Relaxed structures from a DFT study of Ru on As's site in As2Se3 (P21/c)

They can include metastable forms and reference structures, such as a clean host or a free molecule. Learned potentials proposed many of the starting structures, and made any amorphous part.

A periodic cell (23 As, 1 Ru and 36 Se atoms, charge -1), relaxed in DD-RSH-CAM:
60
Lattice="0 9.9959 0 0.1042 0 12.0943 12.9675 0 0.0064" pbc="T T T"
As 12.411 6.764 0.139
As 3.735 6.733 0.152
As 8.113 6.758 0.152
Se 0.077 8.843 1.115
Se 4.402 8.78 1.173
Se 8.745 8.818 1.159
Se 1.795 1.998 1.35
Se 6.294 1.949 1.478
Se 10.673 2.054 1.517
Se 6.585 5.936 1.845
Se 2.183 5.972 1.845
Se 10.9 5.966 1.865
As 5.966 8.026 2.839
As 1.606 8.092 2.819
As 10.318 8.082 2.833
As 0.548 2.995 3.149
As 9.243 3.015 3.223
As 4.959 2.936 3.266
Se 8.634 0.903 4.211
Se 12.985 0.904 4.179
Se 4.358 0.869 4.301
Se 0.241 7.062 4.547
Se 4.614 7.002 4.574
Se 8.958 7.062 4.569
Se 2.21 3.77 4.74
Se 10.753 3.735 4.928
Se 6.516 3.757 4.914
As 2.715 1.765 5.895
As 7.241 1.737 5.972
As 11.507 1.721 5.981
As 1.638 8.211 6.186
As 5.993 8.184 6.199
As 10.349 8.23 6.193
Se 2.267 6.146 7.203
Se 6.688 6.16 7.25
Se 10.972 6.175 7.223
Se 4.086 2.907 7.542
Se 8.69 2.945 7.635
Se 12.768 2.884 7.59
Se 0.161 9.029 7.92
Se 4.464 8.976 7.896
Se 8.808 9.058 7.884
As 3.833 6.875 8.874
As 12.516 6.917 8.91
As 8.249 6.953 8.905
Ru 10.96 2.094 9.13
As 7.243 1.945 9.301
As 2.659 1.964 9.271
Se 6.588 3.99 10.336
Se 2.145 4.062 10.273
Se 10.785 4.17 10.299
Se 2.486 7.918 10.601
Se 6.835 7.932 10.619
Se 11.137 7.951 10.614
Se 9.171 1.325 10.669
Se 12.602 1.33 10.736
Se 4.311 1.16 10.876
As 0.462 3.238 11.864
As 4.987 3.145 11.975
As 9.405 3.33 12.034

A periodic cell (23 As, 1 Ru and 36 Se atoms, charge -2, net moment 1 μB), relaxed in DD-RSH-CAM:
60
Lattice="0 9.9959 0 0.1042 0 12.0943 12.9675 0 0.0064" pbc="T T T"
As 12.176 6.739 0.079
As 8.224 6.826 0.134
As 3.745 6.744 0.162
Se 12.95 8.717 1.225
Se 4.378 8.769 1.219
Se 8.587 8.849 1.298
Se 1.934 2.084 1.414
Se 6.282 1.96 1.47
Se 10.763 2.052 1.549
Se 2.204 5.935 1.844
Se 6.566 5.908 1.791
Se 10.739 5.921 1.91
As 5.96 7.948 2.859
As 1.562 8.004 2.888
As 10.192 8.022 2.898
As 4.921 2.979 3.221
As 9.294 3.048 3.189
As 0.614 3.075 3.175
Se 8.65 0.92 4.149
Se 4.311 0.893 4.242
Se 0.087 0.983 4.189
Se 0.182 6.934 4.592
Se 4.57 6.938 4.595
Se 8.81 7.016 4.611
Se 2.265 3.807 4.79
Se 6.504 3.75 4.864
Se 10.763 3.834 4.896
As 7.175 1.694 5.874
As 2.737 1.759 5.898
As 11.489 1.76 5.906
As 5.967 8.127 6.185
As 10.223 8.28 6.156
As 1.351 7.936 6.446
Se 2.555 5.976 7.194
Se 11.007 6.337 7.229
Se 6.619 6.116 7.279
Se 4.191 2.838 7.54
Se 8.643 2.842 7.504
Se 12.694 3.029 7.553
Se 4.492 8.989 7.899
Se 8.667 9.032 7.866
Se 12.345 9.899 7.954
As 12.712 7.609 8.406
As 3.923 6.892 8.912
As 8.233 6.923 8.897
As 7.405 1.789 9.279
Ru 11.363 1.889 9.258
As 2.727 1.962 9.26
Se 6.751 3.858 10.284
Se 2.182 4.076 10.251
Se 10.9 4.072 10.282
Se 2.459 7.866 10.598
Se 6.855 7.915 10.626
Se 9.346 1.14 10.659
Se 12.937 1.27 10.837
Se 10.838 7.889 10.758
Se 4.309 1.144 10.895
As 5.073 3.151 11.911
As 0.613 3.302 11.929
As 9.496 3.189 11.962

A periodic cell (23 As, 1 Ru and 36 Se atoms, charge -3), relaxed in DD-RSH-CAM:
60
Lattice="0 9.9959 0 0.1042 0 12.0943 12.9675 0 0.0064" pbc="T T T"
As 12.162 6.75 0.068
As 3.745 6.713 0.181
As 8.235 6.808 0.159
Se 4.398 8.742 1.226
Se 12.961 8.74 1.195
Se 8.582 8.846 1.309
Se 1.907 2.1 1.372
Se 6.302 1.925 1.472
Se 10.791 2.079 1.52
Se 6.585 5.89 1.82
Se 2.194 5.924 1.86
Se 10.742 5.937 1.917
As 5.973 7.934 2.882
As 1.549 8.013 2.874
As 10.188 8.039 2.917
As 0.623 3.098 3.137
As 9.321 3.072 3.168
As 4.967 2.936 3.253
Se 8.706 0.935 4.147
Se 0.077 1.01 4.135
Se 4.328 0.868 4.274
Se 4.582 6.918 4.616
Se 0.173 6.972 4.597
Se 8.816 7.026 4.631
Se 2.286 3.81 4.754
Se 6.545 3.731 4.894
Se 10.787 3.884 4.862
As 7.275 1.694 5.909
As 2.689 1.764 5.891
As 11.538 1.822 5.899
As 5.98 8.1 6.214
As 10.231 8.308 6.192
As 1.357 7.969 6.445
Se 2.521 5.983 7.184
Se 11.024 6.348 7.235
Se 6.638 6.082 7.302
Se 4.133 2.814 7.542
Se 12.795 3.016 7.533
Se 8.745 2.816 7.573
Se 4.494 8.957 7.922
Se 8.65 9.023 7.896
Se 12.283 9.939 7.929
As 12.716 7.668 8.404
As 3.907 6.847 8.908
As 8.255 6.902 8.921
Ru 11.226 1.92 9.156
As 7.415 1.767 9.298
As 2.641 1.937 9.271
Se 2.218 4.075 10.235
Se 10.814 4.108 10.224
Se 6.717 3.833 10.298
Se 2.461 7.829 10.611
Se 6.85 7.876 10.644
Se 9.358 1.148 10.658
Se 12.845 1.311 10.819
Se 10.829 7.92 10.762
Se 4.284 1.115 10.884
As 5.047 3.104 11.92
As 9.485 3.213 11.945
As 0.567 3.296 11.877

A periodic cell (23 As, 1 Ru and 36 Se atoms, charge +3), relaxed in DD-RSH-CAM:
60
Lattice="0 9.9959 0 0.1042 0 12.0943 12.9675 0 0.0064" pbc="T T T"
As 9.566 3.201 0.059
As 8.042 6.815 0.116
As 3.757 6.855 0.14
As 12.444 6.83 0.156
Se 8.718 8.843 1.15
Se 4.394 8.891 1.18
Se 12.956 8.902 1.204
Se 6.218 2.149 1.482
Se 10.586 1.888 1.733
Se 1.844 2.119 1.716
Se 6.512 6.012 1.82
Se 10.905 5.969 1.826
Se 2.208 6.054 1.824
As 10.242 8.048 2.842
As 1.648 8.141 2.824
As 5.946 8.103 2.844
As 4.853 3.271 3.147
As 9.081 2.986 3.314
As 0.25 3.123 3.377
Se 3.986 1.167 3.971
Se 8.463 0.874 4.237
Se 12.825 0.937 4.304
Se 8.87 6.988 4.542
Se 0.292 7.081 4.54
Se 4.552 7.083 4.549
Se 6.412 3.828 4.869
Se 1.859 3.952 4.94
Se 10.635 3.741 4.992
As 2.624 1.881 5.848
As 6.946 1.732 5.897
As 11.22 1.634 5.978
As 10.282 8.148 6.15
As 1.683 8.22 6.177
As 5.952 8.252 6.158
Se 10.917 6.13 7.245
Se 6.584 6.233 7.238
Se 2.334 6.206 7.253
Se 4.159 2.966 7.435
Se 8.413 2.954 7.415
Se 12.505 2.941 7.607
Se 13.015 9.021 7.835
Se 8.776 9.073 7.826
Se 4.447 9.114 7.863
As 12.499 6.921 8.872
As 3.889 7.033 8.901
As 8.147 7.018 8.891
As 2.899 1.85 9.144
As 7.31 1.955 9.274
Ru 11.512 1.845 9.4
Se 2.084 3.89 10.214
Se 6.758 4.016 10.29
Se 0.139 0.683 10.484
Se 9.429 1.349 10.548
Se 11.106 7.894 10.604
Se 2.469 8.012 10.604
Se 6.796 8.052 10.612
Se 11.709 3.708 10.84
Se 4.434 1.207 10.858
As 0.807 2.641 11.773
As 5.057 3.285 11.861

A periodic cell (23 As, 1 Ru and 36 Se atoms, charge +1), relaxed in DD-RSH-CAM:
60
Lattice="0 9.9959 0 0.1042 0 12.0943 12.9675 0 0.0064" pbc="T T T"
As 3.755 6.794 0.142
As 8.085 6.752 0.141
As 12.437 6.774 0.152
Se 0.055 8.845 1.152
Se 4.421 8.83 1.174
Se 8.742 8.801 1.151
Se 1.886 2.047 1.484
Se 6.195 2.007 1.486
Se 10.641 2.015 1.534
Se 6.547 5.95 1.835
Se 10.925 5.945 1.859
Se 2.221 6.015 1.853
As 5.972 8.045 2.843
As 10.301 8.043 2.832
As 1.648 8.126 2.829
As 0.513 3.047 3.224
As 4.835 3.034 3.225
As 9.168 2.984 3.215
Se 8.534 0.868 4.16
Se 12.953 0.925 4.219
Se 4.237 0.95 4.256
Se 4.585 7.039 4.563
Se 8.944 7.005 4.559
Se 0.286 7.094 4.557
Se 6.454 3.778 4.846
Se 10.663 3.702 4.943
Se 2.1 3.841 4.855
As 11.342 1.612 5.89
As 7.057 1.712 5.871
As 2.693 1.809 5.923
As 5.986 8.199 6.184
As 10.335 8.183 6.171
As 1.659 8.265 6.194
Se 2.301 6.22 7.225
Se 6.646 6.167 7.237
Se 10.983 6.157 7.231
Se 8.518 2.893 7.468
Se 12.522 2.913 7.576
Se 4.094 2.967 7.558
Se 4.495 9.046 7.894
Se 8.799 9.029 7.862
Se 0.115 9.059 7.912
As 8.21 6.942 8.893
As 12.528 6.944 8.903
As 3.866 6.964 8.897
As 7.268 1.877 9.243
As 2.661 2.07 9.278
Ru 11.315 1.928 9.354
Se 6.652 3.923 10.284
Se 2.06 4.145 10.319
Se 10.997 4.042 10.374
Se 9.281 1.274 10.592
Se 11.127 7.913 10.626
Se 2.489 7.989 10.61
Se 6.831 7.954 10.614
Se 12.952 1.274 10.727
Se 4.209 1.216 10.903
As 4.996 3.216 11.933
As 0.577 3.289 12.029
As 9.434 3.265 12.014

A periodic cell (23 As, 1 Ru and 36 Se atoms, charge +3), relaxed in DD-RSH-CAM:
60
Lattice="0 9.9959 0 0.1042 0 12.0943 12.9675 0 0.0064" pbc="T T T"
As 8.287 6.744 0.245
As 3.99 6.958 0.211
As 0.114 6.748 0.431
Se 1.087 3.476 1.074
Se 0.33 9.03 1.123
Se 9.034 8.787 1.221
Se 4.693 8.995 1.21
Se 6.145 2.299 1.482
Se 10.38 2.027 1.631
Se 6.706 6.02 1.917
Se 11.4 6.033 2.009
Se 2.371 6.344 1.957
As 6.2 8.146 2.894
As 10.686 8.162 2.863
As 1.889 8.524 2.891
As 8.933 3.068 3.33
As 4.87 3.309 3.306
As 12.988 3.347 3.326
Se 0.089 1.025 3.91
Se 8.124 0.936 4.075
Se 4.179 1.198 4.189
Se 4.764 7.181 4.608
Se 9.335 7.156 4.625
Se 0.53 7.404 4.595
Se 1.91 4.071 4.7
Se 6.456 3.925 5.034
Se 10.497 3.387 5.16
As 11.095 1.079 5.348
As 2.569 2.041 5.78
As 6.898 1.75 5.971
As 6.171 8.351 6.214
As 10.768 8.142 6.283
As 1.923 8.447 6.286
Se 2.518 6.33 7.218
Se 7.035 6.368 7.244
Se 11.28 6.047 7.286
Se 3.998 3.105 7.476
Se 11.984 1.453 7.56
Se 8.493 2.735 7.737
Se 9.067 9.224 7.795
Se 4.723 9.114 7.978
Se 0.457 8.99 8.171
As 12.896 6.696 8.903
As 4.109 7.004 8.929
As 8.524 7.126 8.968
Ru 10.179 1.108 9.053
As 2.753 1.816 9.084
As 6.74 2.052 9.317
Se 1.492 3.707 9.856
Se 6.384 4.208 10.248
Se 11.045 3.231 10.309
Se 11.35 7.552 10.643
Se 2.716 8.042 10.626
Se 11.483 9.911 10.595
Se 7.06 7.968 10.688
Se 8.378 1.153 10.901
Se 4.19 1.374 10.966
As 0.217 2.324 11.332
As 4.837 3.465 11.95
As 9.263 3.148 11.992

A periodic cell (24 As and 36 Se atoms), relaxed in HSE06:
60
Lattice="0 9.9959 0 0.1042 0 12.0943 12.9675 0 0.0064" pbc="T T T"
As 3.806 6.803 0.149
As 8.126 6.763 0.157
As 12.465 6.766 0.159
Se 0.115 8.814 1.194
Se 4.461 8.838 1.195
Se 8.791 8.796 1.197
Se 10.574 2.028 1.507
Se 1.92 2.079 1.496
Se 6.228 2.092 1.501
Se 10.942 5.93 1.852
Se 2.295 5.977 1.854
Se 6.588 5.959 1.851
As 10.347 8.021 2.863
As 1.692 8.069 2.855
As 6.022 8.061 2.856
As 9.172 3.022 3.226
As 0.512 3.055 3.221
As 4.856 3.096 3.233
Se 8.566 0.925 4.216
Se 4.249 0.987 4.202
Se 12.904 0.953 4.225
Se 8.963 7.017 4.584
Se 0.329 7.051 4.583
Se 4.636 7.062 4.579
Se 2.051 3.833 4.9
Se 6.442 3.815 4.893
Se 10.719 3.784 4.905
As 11.381 1.74 5.936
As 2.739 1.79 5.915
As 7.066 1.763 5.928
As 1.708 8.241 6.202
As 6.028 8.24 6.197
As 10.352 8.206 6.196
Se 2.377 6.208 7.244
Se 6.664 6.202 7.248
Se 11.01 6.174 7.248
Se 8.463 2.942 7.544
Se 12.772 2.936 7.543
Se 4.125 2.971 7.538
Se 0.176 9.048 7.899
Se 8.84 9.047 7.896
Se 4.516 9.081 7.896
As 12.57 6.947 8.91
As 3.927 6.989 8.91
As 8.241 6.956 8.903
As 11.401 1.934 9.28
As 2.756 1.965 9.267
As 7.083 1.961 9.281
Se 10.808 4.034 10.271
Se 2.152 4.062 10.257
Se 6.511 4.067 10.268
Se 11.181 7.945 10.63
Se 2.531 7.993 10.623
Se 6.868 7.967 10.629
Se 4.323 1.233 10.943
Se 12.972 1.194 10.949
Se 8.633 1.197 10.957
As 0.634 3.25 11.963
As 9.296 3.231 11.988
As 4.964 3.283 11.964

A periodic cell (24 As and 36 Se atoms), relaxed in DD-RSH-CAM:
60
Lattice="0 9.9959 0 0.1042 0 12.0943 12.9675 0 0.0064" pbc="T T T"
As 3.803 6.795 0.153
As 8.129 6.757 0.16
As 12.453 6.76 0.16
Se 0.115 8.806 1.189
Se 4.458 8.835 1.189
Se 8.786 8.797 1.193
Se 10.567 2.028 1.489
Se 1.93 2.065 1.485
Se 6.229 2.076 1.483
Se 10.937 5.929 1.861
Se 2.288 5.969 1.855
Se 6.591 5.958 1.856
As 10.342 8.025 2.859
As 1.689 8.066 2.852
As 6.016 8.061 2.852
As 9.176 3.037 3.203
As 0.53 3.051 3.202
As 4.861 3.081 3.215
Se 8.583 0.936 4.204
Se 12.926 0.939 4.198
Se 4.259 0.978 4.2
Se 0.324 7.05 4.58
Se 8.96 7.024 4.583
Se 4.637 7.061 4.579
Se 2.072 3.827 4.879
Se 6.432 3.821 4.881
Se 10.733 3.79 4.875
As 2.745 1.789 5.909
As 7.073 1.77 5.905
As 11.407 1.751 5.906
As 1.703 8.242 6.199
As 6.028 8.237 6.199
As 10.348 8.211 6.198
Se 2.37 6.207 7.237
Se 6.662 6.195 7.243
Se 11.004 6.175 7.242
Se 8.472 2.937 7.527
Se 12.776 2.938 7.534
Se 4.136 2.972 7.523
Se 0.177 9.043 7.9
Se 8.837 9.039 7.901
Se 4.516 9.072 7.898
As 8.234 6.946 8.902
As 12.563 6.943 8.906
As 3.921 6.98 8.907
As 11.41 1.933 9.267
As 2.763 1.973 9.254
As 7.079 1.952 9.254
Se 2.159 4.064 10.249
Se 6.511 4.059 10.246
Se 10.818 4.038 10.251
Se 11.177 7.942 10.628
Se 2.53 7.983 10.624
Se 6.864 7.955 10.631
Se 4.325 1.224 10.924
Se 8.64 1.18 10.926
Se 12.988 1.197 10.93
As 4.971 3.271 11.947
As 0.647 3.246 11.958
As 9.295 3.225 11.955

A periodic cell (23 As, 1 Ru and 36 Se atoms, charge -3), relaxed in HSE06:
60
Lattice="0 9.9959 0 0.1042 0 12.0943 12.9675 0 0.0064" pbc="T T T"
As 12.175 6.743 0.065
As 3.752 6.709 0.181
As 8.235 6.809 0.164
Se 4.392 8.746 1.223
Se 12.96 8.739 1.194
Se 8.578 8.855 1.307
Se 1.906 2.095 1.367
Se 6.302 1.925 1.461
Se 10.787 2.081 1.515
Se 6.587 5.878 1.821
Se 2.199 5.925 1.861
Se 10.749 5.944 1.917
As 5.972 7.93 2.871
As 1.549 8.013 2.872
As 10.189 8.043 2.912
As 0.617 3.091 3.133
As 4.959 2.934 3.241
As 9.313 3.075 3.161
Se 0.079 1.004 4.135
Se 8.7 0.946 4.158
Se 4.317 0.872 4.269
Se 4.581 6.921 4.61
Se 0.175 6.973 4.598
Se 8.815 7.035 4.627
Se 2.284 3.799 4.755
Se 6.535 3.716 4.895
Se 10.778 3.876 4.863
As 7.258 1.681 5.924
As 2.681 1.756 5.901
As 11.544 1.824 5.91
As 5.978 8.103 6.211
As 10.237 8.311 6.189
As 1.357 7.974 6.446
Se 2.526 5.989 7.182
Se 11.023 6.347 7.23
Se 6.642 6.086 7.296
Se 4.135 2.807 7.544
Se 12.802 3.026 7.536
Se 8.747 2.813 7.582
Se 4.492 8.958 7.923
Se 8.657 9.017 7.897
Se 12.297 9.937 7.932
As 12.718 7.661 8.405
As 3.913 6.846 8.912
As 8.257 6.897 8.922
Ru 11.242 1.92 9.15
As 7.41 1.774 9.306
As 2.643 1.942 9.276
Se 2.219 4.085 10.232
Se 10.815 4.095 10.235
Se 6.705 3.842 10.294
Se 9.376 1.165 10.645
Se 2.461 7.824 10.612
Se 6.853 7.875 10.645
Se 12.847 1.307 10.822
Se 10.831 7.915 10.771
Se 4.285 1.114 10.885
As 5.04 3.11 11.919
As 0.571 3.304 11.876
As 9.466 3.223 11.957

A periodic cell (23 As, 1 Ru and 36 Se atoms, charge +2, net moment 1 μB), relaxed in DD-RSH-CAM:
60
Lattice="0 9.9959 0 0.1042 0 12.0943 12.9675 0 0.0064" pbc="T T T"
As 3.748 6.815 0.136
As 8.061 6.771 0.136
As 12.451 6.818 0.14
Se 4.405 8.842 1.188
Se 8.729 8.804 1.165
Se 0.031 8.886 1.165
Se 6.209 2.046 1.48
Se 1.881 2.104 1.516
Se 10.643 2.013 1.58
Se 2.199 6.033 1.834
Se 6.527 5.958 1.828
Se 10.928 5.954 1.825
As 10.287 8.033 2.839
As 1.648 8.134 2.829
As 5.958 8.047 2.851
As 4.873 3.078 3.233
As 9.152 3 3.262
As 0.46 3.085 3.257
Se 8.55 0.866 4.177
Se 12.919 0.938 4.209
Se 4.253 0.983 4.234
Se 4.568 7.038 4.563
Se 8.934 6.986 4.562
Se 0.289 7.09 4.55
Se 6.5 3.779 4.862
Se 2.074 3.856 4.857
Se 10.664 3.715 4.977
As 11.334 1.611 5.904
As 7.086 1.706 5.893
As 2.691 1.809 5.892
As 1.671 8.245 6.186
As 5.965 8.207 6.179
As 10.336 8.158 6.17
Se 10.997 6.141 7.244
Se 2.29 6.203 7.237
Se 6.624 6.182 7.246
Se 4.09 2.939 7.544
Se 8.547 2.883 7.5
Se 12.578 2.907 7.561
Se 8.808 9.031 7.855
Se 0.114 9.071 7.886
Se 4.475 9.065 7.885
As 3.857 6.986 8.893
As 8.184 6.96 8.899
As 12.541 6.963 8.899
As 7.269 1.866 9.26
As 2.68 2.042 9.276
Ru 11.312 1.955 9.321
Se 6.676 3.928 10.277
Se 2.009 4.115 10.29
Se 11.102 3.972 10.427
Se 12.952 1.133 10.627
Se 9.29 1.252 10.596
Se 11.116 7.919 10.613
Se 2.482 8.009 10.607
Se 6.813 7.982 10.613
Se 4.225 1.222 10.917
As 5.011 3.245 11.918
As 0.585 3.124 11.952
As 9.452 3.211 12.058

A periodic cell (23 As, 1 Ru and 36 Se atoms, charge -3), relaxed in DD-RSH-CAM:
60
Lattice="0 9.9959 0 0.1042 0 12.0943 12.9675 0 0.0064" pbc="T T T"
As 12.169 6.747 0.06
As 3.756 6.708 0.18
As 8.243 6.81 0.156
Se 4.403 8.739 1.224
Se 12.967 8.729 1.201
Se 8.581 8.846 1.311
Se 1.908 2.093 1.382
Se 6.293 1.921 1.466
Se 10.781 2.08 1.519
Se 6.594 5.887 1.817
Se 2.201 5.928 1.86
Se 10.748 5.947 1.914
As 5.978 7.929 2.878
As 1.56 8.013 2.877
As 10.191 8.041 2.918
As 0.621 3.103 3.14
As 4.944 2.936 3.235
As 9.316 3.075 3.165
Se 0.069 1.021 4.149
Se 8.693 0.946 4.153
Se 4.309 0.872 4.269
Se 4.586 6.917 4.613
Se 0.18 6.969 4.595
Se 8.822 7.03 4.634
Se 2.289 3.811 4.756
Se 6.519 3.733 4.878
Se 10.773 3.886 4.866
As 7.23 1.693 5.897
As 2.685 1.769 5.903
As 11.535 1.837 5.913
As 5.978 8.097 6.216
As 10.24 8.314 6.191
As 1.366 7.963 6.443
Se 2.527 5.974 7.183
Se 11.032 6.354 7.232
Se 6.645 6.082 7.3
Se 8.694 2.821 7.548
Se 12.804 3.025 7.543
Se 4.136 2.809 7.552
Se 4.497 8.956 7.926
Se 8.654 9.022 7.89
Se 12.295 9.941 7.925
As 12.725 7.675 8.397
As 3.914 6.842 8.907
As 8.261 6.903 8.918
Ru 11.257 1.921 9.169
As 7.412 1.763 9.298
As 2.636 1.936 9.279
Se 2.221 4.076 10.244
Se 10.816 4.103 10.232
Se 6.707 3.829 10.291
Se 2.467 7.82 10.61
Se 6.856 7.873 10.641
Se 9.361 1.153 10.653
Se 12.863 1.3 10.828
Se 10.834 7.926 10.764
Se 4.274 1.107 10.889
As 5.044 3.1 11.916
As 9.476 3.213 11.943
As 0.57 3.292 11.885
